Orthorhombic Zr3MoSi2 from first principles

This crystal was built from Ti3MoSi2 (Cmmm; itself made from TiSi by substitution) by replacing Ti by Zr.

Structure relaxed by r2SCAN in our DFT code. Relaxed separately: the hybrid HSE06 (our DFT code), PBEsol (our DFT code) and the machine-learned potential PET-OMAD-S.

Computing times, on virtual CPUs of a shared AMD EPYC server
Method | k-points | One run
r2SCAN (our DFT code) | 10×10×11 | 73 s on 1 CPU
PBEsol (our DFT code) | 10×10×11 | 71 s on 1 CPU
mBEEF (VASP) | 10×10×11 | not given
r2SCAN+SOC (our DFT code) | 10×10×11 | 4.1 min on 4 CPUs
HSE06 (our DFT code) | 8×8×9 | 39 s on 6 CPUs
PET-OMAD-S | n/a | under 1 s on 1 CPU
One run is the wall time to compute the 6-atom cell from scratch, at fixed geometry with those k-points, plus any analysis of its bands, orbitals and charges, which differs between methods.

HSE06 tends to make a metal's bands too wide and its moments too large, so a GGA is often nearer to measurement. The density of states is a broadened average over interpolated bands, and can be 20% or more from the value at the Fermi level itself.

data_Zr3MoSi2
_symmetry_space_group_name_H-M 'Cmmm'
_symmetry_Int_Tables_number 65
_cell_length_a 4.41
_cell_length_b 13.231
_cell_length_c 3.701
_cell_angle_alpha 90
_cell_angle_beta 90
_cell_angle_gamma 90
loop_
_atom_site_label
_atom_site_fract_x
_atom_site_fract_y
_atom_site_fract_z
Si1 0 0.3479 0.5
Zr1 0 0.5 0
Zr2 0 0.1731 0
Mo1 0 0 0.5

At 0 K, r2SCAN finds no imaginary vibration at the zone centre.

Property | r2SCAN | HSE06 | PBEsol | PET-OMAD-S
Formation energy (eV/atom) | −0.525 | −0.555 | −0.561 | −0.553
Volume per atom (Å³) | 17.99 | 17.81 | 17.49 | 17.55
Bulk modulus (GPa) | n/a | n/a | 150 | 138
Density of states at E_F (states/eV per atom) | 0.66 | 0.57 | 0.69 | n/a
Shear modulus (GPa) | n/a | n/a | 60 | 46
Debye temperature from elasticity (K) | n/a | n/a | 384 | 339
Highest phonon at Γ (cm⁻¹) | 340 | 348 | 343 | 346

It has no band gap in r2SCAN, and the states at the Fermi level are mainly Zr d. It has none in HSE06 either.